Relaxed structures: TiMnCoSn

In TiMnCoSn, one Mn atom in 8 was replaced by Fe or Mo. All runs used one cell of 32 atoms, in which the atoms and the lattice relaxed.

TiMnCoSn (F-43m), relaxed in N12 (VASP) (doubtful: the cells may be in different spin or electronic states, so their differences needn't come from the stated change):
{"group": "F-43m", "cell": {"a": 5.995}, "sites": [["Co", "4c", 0.25, 0.25, 0.25], ["Mn", "4d", 0.25, 0.25, 0.75], ["Sn", "4b", 0, 0, 0.5], ["Ti", "4a", 0, 0, 0]]}

TiMnCoSn (F-43m), relaxed in LC-ωPBE (our DFT code) (doubtful: the cells may be in different spin or electronic states, so their differences needn't come from the stated change):
{"group": "F-43m", "cell": {"a": 5.927}, "sites": [["Co", "4c", 0.25, 0.25, 0.25], ["Mn", "4d", 0.25, 0.25, 0.75], ["Sn", "4b", 0, 0, 0.5], ["Ti", "4a", 0, 0, 0]]}

Fe substituting for Mn in TiMnCoSn (F-43m), 1 in 8, spin-polarized, relaxed in r2SCAN (our DFT code) (doubtful: the cells may be in different spin or electronic states, so their differences needn't come from the stated change):
{"group": "F-43m", "cell": {"a": 12.427}, "sites": [["Co", "4a", 0, 0, 0], ["Co", "4b", 0, 0, 0.5], ["Co", "24g", 0.0023, 0.25, 0.25], ["Fe", "4d", 0.25, 0.25, 0.75], ["Mn", "4c", 0.25, 0.25, 0.25], ["Mn", "24f", 0, 0, 0.2495], ["Sn", "16e", 0.1241, 0.1241, 0.3759], ["Sn", "16e", 0.1271, 0.1271, 0.8729], ["Ti", "16e", 0.1244, 0.1244, 0.1244], ["Ti", "16e", 0.1283, 0.1283, 0.6283]]}

Fe substituting for Mn in TiMnCoSn (F-43m), 1 in 8, spin-polarized, relaxed in PBEsol (our DFT code) (doubtful: the cells may be in different spin or electronic states, so their differences needn't come from the stated change):
{"group": "F-43m", "cell": {"a": 11.981}, "sites": [["Co", "4a", 0, 0, 0], ["Co", "4b", 0, 0, 0.5], ["Co", "24g", 0.0001, 0.25, 0.25], ["Fe", "4d", 0.25, 0.25, 0.75], ["Mn", "4c", 0.25, 0.25, 0.25], ["Mn", "24f", 0, 0, 0.2502], ["Sn", "16e", 0.1251, 0.1251, 0.8749], ["Sn", "16e", 0.1251, 0.1251, 0.3749], ["Ti", "16e", 0.125, 0.125, 0.625], ["Ti", "16e", 0.1252, 0.1252, 0.1252]]}

Mo substituting for Mn in TiMnCoSn (F-43m), 1 in 8, relaxed in r2SCAN (our DFT code) (doubtful: the cells may be in different spin or electronic states, so their differences needn't come from the stated change):
{"group": "F-43m", "cell": {"a": 12.11}, "sites": [["Co", "4a", 0, 0, 0], ["Co", "4b", 0, 0, 0.5], ["Co", "24g", 0.0014, 0.25, 0.25], ["Mn", "4c", 0.25, 0.25, 0.25], ["Mn", "24f", 0, 0, 0.2502], ["Mo", "4d", 0.25, 0.25, 0.75], ["Sn", "16e", 0.1226, 0.1226, 0.8774], ["Sn", "16e", 0.1254, 0.1254, 0.3746], ["Ti", "16e", 0.1232, 0.1232, 0.6232], ["Ti", "16e", 0.1259, 0.1259, 0.1259]]}

Mo substituting for Mn in TiMnCoSn (F-43m), 1 in 8, relaxed in PBEsol (our DFT code) (doubtful: the cells may be in different spin or electronic states, so their differences needn't come from the stated change):
{"group": "F-43m", "cell": {"a": 12.044}, "sites": [["Co", "4a", 0, 0, 0], ["Co", "4b", 0, 0, 0.5], ["Co", "24g", 0.0011, 0.25, 0.25], ["Mn", "4c", 0.25, 0.25, 0.25], ["Mn", "24f", 0, 0, 0.2503], ["Mo", "4d", 0.25, 0.25, 0.75], ["Sn", "16e", 0.1225, 0.1225, 0.8775], ["Sn", "16e", 0.1254, 0.1254, 0.3746], ["Ti", "16e", 0.1231, 0.1231, 0.6231], ["Ti", "16e", 0.126, 0.126, 0.126]]}

Mo substituting for Mn in TiMnCoSn (F-43m), 1 in 8, relaxed in N12 (VASP) (doubtful: the cells may be in different spin or electronic states, so their differences needn't come from the stated change):
{"group": "F-43m", "cell": {"a": 12.053}, "sites": [["Co", "4a", 0, 0, 0], ["Co", "4b", 0, 0, 0.5], ["Co", "24g", 0.0014, 0.25, 0.25], ["Mn", "4c", 0.25, 0.25, 0.25], ["Mn", "24f", 0, 0, 0.2502], ["Mo", "4d", 0.25, 0.25, 0.75], ["Sn", "16e", 0.1224, 0.1224, 0.8776], ["Sn", "16e", 0.1254, 0.1254, 0.3746], ["Ti", "16e", 0.123, 0.123, 0.623], ["Ti", "16e", 0.126, 0.126, 0.126]]}
